Relaxed structures: NbWMo2Se8

In NbWMo2Se8, one Se atom in 24 (site 4 of 4) was replaced by S, As or Bi. All runs used one cell of 36 atoms, in which the atoms and the lattice relaxed.

NbWMo2Se8 (P-6m2), relaxed in r2SCAN+D3(BJ) (VASP):
{"group": "P-6m2", "cell": {"a": 3.34, "c": 25.904}, "sites": [["Mo", "2i", "2/3", "1/3", 0.2502], ["Nb", "1c", "1/3", "2/3", 0], ["Se", "2h", "1/3", "2/3", 0.1867], ["Se", "2h", "1/3", "2/3", 0.3136], ["Se", "2i", "2/3", "1/3", 0.0657], ["Se", "2i", "2/3", "1/3", 0.4363], ["W", "1d", "1/3", "2/3", 0.5]]}

NbWMo2Se8 (P-6m2), relaxed in rev-vdW-DF2 (Quantum ESPRESSO):
{"group": "P-6m2", "cell": {"a": 3.339, "c": 26.006}, "sites": [["Mo", "2i", "2/3", "1/3", 0.25], ["Nb", "1c", "1/3", "2/3", 0], ["Se", "2h", "1/3", "2/3", 0.1861], ["Se", "2h", "1/3", "2/3", 0.3138], ["Se", "2i", "2/3", "1/3", 0.0662], ["Se", "2i", "2/3", "1/3", 0.4358], ["W", "1d", "1/3", "2/3", 0.5]]}

S substituting for Se (site 4 of 4) in NbWMo2Se8 (P-6m2), 1 in 24, relaxed in r2SCAN+D3(BJ) (VASP):
{"group": "P31m", "cell": {"a": 5.773, "c": 25.868}, "sites": [["Mo", "1a", 0, 0, 0.2505], ["Mo", "1a", 0, 0, 0.7492], ["Mo", "2b", "1/3", "2/3", 0.2505], ["Mo", "2b", "1/3", "2/3", 0.7491], ["Nb", "3c", 0, 0.3333, 0.9998], ["S", "1a", 0, 0, 0.5591], ["Se", "1a", 0, 0, 0.0657], ["Se", "1a", 0, 0, 0.4359], ["Se", "1a", 0, 0, 0.9339], ["Se", "2b", "1/3", "2/3", 0.0657], ["Se", "2b", "1/3", "2/3", 0.4378], ["Se", "2b", "1/3", "2/3", 0.565], ["Se", "2b", "1/3", "2/3", 0.934], ["Se", "3c", 0, 0.3328, 0.6855], ["Se", "3c", 0, 0.3333, 0.1869], ["Se", "3c", 0, 0.3335, 0.3141], ["Se", "3c", 0, 0.3335, 0.8128], ["W", "3c", 0, 0.328, 0.5013]]}

S substituting for Se (site 4 of 4) in NbWMo2Se8 (P-6m2), 1 in 24, relaxed in rev-vdW-DF2 (Quantum ESPRESSO):
{"group": "P31m", "cell": {"a": 5.773, "c": 25.971}, "sites": [["Mo", "1a", 0, 0, 0.2504], ["Mo", "1a", 0, 0, 0.7494], ["Mo", "2b", "1/3", "2/3", 0.2503], ["Mo", "2b", "1/3", "2/3", 0.7492], ["Nb", "3c", 0, 0.3333, 0.9998], ["S", "1a", 0, 0, 0.5595], ["Se", "1a", 0, 0, 0.0662], ["Se", "1a", 0, 0, 0.4355], ["Se", "1a", 0, 0, 0.9335], ["Se", "2b", "1/3", "2/3", 0.0662], ["Se", "2b", "1/3", "2/3", 0.4373], ["Se", "2b", "1/3", "2/3", 0.5655], ["Se", "2b", "1/3", "2/3", 0.9335], ["Se", "3c", 0, 0.3327, 0.6853], ["Se", "3c", 0, 0.3333, 0.1863], ["Se", "3c", 0, 0.3335, 0.3144], ["Se", "3c", 0, 0.3335, 0.8133], ["W", "3c", 0, 0.3284, 0.5013]]}

As substituting for Se (site 4 of 4) in NbWMo2Se8 (P-6m2), 1 in 24, relaxed in r2SCAN+D3(BJ) (VASP):
{"group": "P31m", "cell": {"a": 5.794, "c": 25.712}, "sites": [["As", "1a", 0, 0, 0.5658], ["Mo", "1a", 0, 0, 0.2513], ["Mo", "1a", 0, 0, 0.7478], ["Mo", "2b", "1/3", "2/3", 0.2513], ["Mo", "2b", "1/3", "2/3", 0.7476], ["Nb", "3c", 0, 0.3333, 0.9995], ["Se", "1a", 0, 0, 0.0656], ["Se", "1a", 0, 0, 0.4374], ["Se", "1a", 0, 0, 0.9333], ["Se", "2b", "1/3", "2/3", 0.0656], ["Se", "2b", "1/3", "2/3", 0.4376], ["Se", "2b", "1/3", "2/3", 0.5652], ["Se", "2b", "1/3", "2/3", 0.9333], ["Se", "3c", 0, 0.3321, 0.6839], ["Se", "3c", 0, 0.3333, 0.1874], ["Se", "3c", 0, 0.3334, 0.3151], ["Se", "3c", 0, 0.3337, 0.8116], ["W", "3c", 0, 0.3312, 0.5017]]}

As substituting for Se (site 4 of 4) in NbWMo2Se8 (P-6m2), 1 in 24, relaxed in rev-vdW-DF2 (Quantum ESPRESSO):
{"group": "P31m", "cell": {"a": 5.793, "c": 25.815}, "sites": [["As", "1a", 0, 0, 0.567], ["Mo", "1a", 0, 0, 0.2512], ["Mo", "1a", 0, 0, 0.7479], ["Mo", "2b", "1/3", "2/3", 0.2512], ["Mo", "2b", "1/3", "2/3", 0.7477], ["Nb", "3c", 0, 0.3333, 0.9993], ["Se", "1a", 0, 0, 0.0659], ["Se", "1a", 0, 0, 0.4371], ["Se", "1a", 0, 0, 0.9327], ["Se", "2b", "1/3", "2/3", 0.0659], ["Se", "2b", "1/3", "2/3", 0.4371], ["Se", "2b", "1/3", "2/3", 0.5658], ["Se", "2b", "1/3", "2/3", 0.9327], ["Se", "3c", 0, 0.3321, 0.6836], ["Se", "3c", 0, 0.3333, 0.1869], ["Se", "3c", 0, 0.3334, 0.3154], ["Se", "3c", 0, 0.3337, 0.812], ["W", "3c", 0, 0.3316, 0.5018]]}

Bi substituting for Se (site 4 of 4) in NbWMo2Se8 (P-6m2), 1 in 24, relaxed in r2SCAN+D3(BJ) (VASP):
{"group": "P31m", "cell": {"a": 5.8, "c": 26.084}, "sites": [["Bi", "1a", 0, 0, 0.5743], ["Mo", "1a", 0, 0, 0.2493], ["Mo", "1a", 0, 0, 0.7527], ["Mo", "2b", "1/3", "2/3", 0.2493], ["Mo", "2b", "1/3", "2/3", 0.7532], ["Nb", "3c", 0, "1/3", 0.0011], ["Se", "1a", 0, 0, 0.0663], ["Se", "1a", 0, 0, 0.4339], ["Se", "1a", 0, 0, 0.936], ["Se", "2b", "1/3", "2/3", 0.0662], ["Se", "2b", "1/3", "2/3", 0.431], ["Se", "2b", "1/3", "2/3", 0.558], ["Se", "2b", "1/3", "2/3", 0.936], ["Se", "3c", 0, 0.3328, 0.816], ["Se", "3c", 0, 0.333, 0.3121], ["Se", "3c", 0, 0.3334, 0.1863], ["Se", "3c", 0, 0.3347, 0.6901], ["W", "3c", 0, 0.338, 0.4944]]}

Bi substituting for Se (site 4 of 4) in NbWMo2Se8 (P-6m2), 1 in 24, relaxed in rev-vdW-DF2 (Quantum ESPRESSO):
{"group": "P31m", "cell": {"a": 5.793, "c": 26.27}, "sites": [["Bi", "1a", 0, 0, 0.5754], ["Mo", "1a", 0, 0, 0.2486], ["Mo", "1a", 0, 0, 0.7535], ["Mo", "2b", "1/3", "2/3", 0.2486], ["Mo", "2b", "1/3", "2/3", 0.754], ["Nb", "3c", 0, "1/3", 0.0012], ["Se", "1a", 0, 0, 0.0666], ["Se", "1a", 0, 0, 0.4327], ["Se", "1a", 0, 0, 0.9357], ["Se", "2b", "1/3", "2/3", 0.0666], ["Se", "2b", "1/3", "2/3", 0.4304], ["Se", "2b", "1/3", "2/3", 0.5582], ["Se", "2b", "1/3", "2/3", 0.9357], ["Se", "3c", 0, 0.3327, 0.817], ["Se", "3c", 0, 0.3331, 0.3117], ["Se", "3c", 0, 0.3334, 0.1854], ["Se", "3c", 0, 0.3348, 0.6907], ["W", "3c", 0, 0.3366, 0.4942]]}
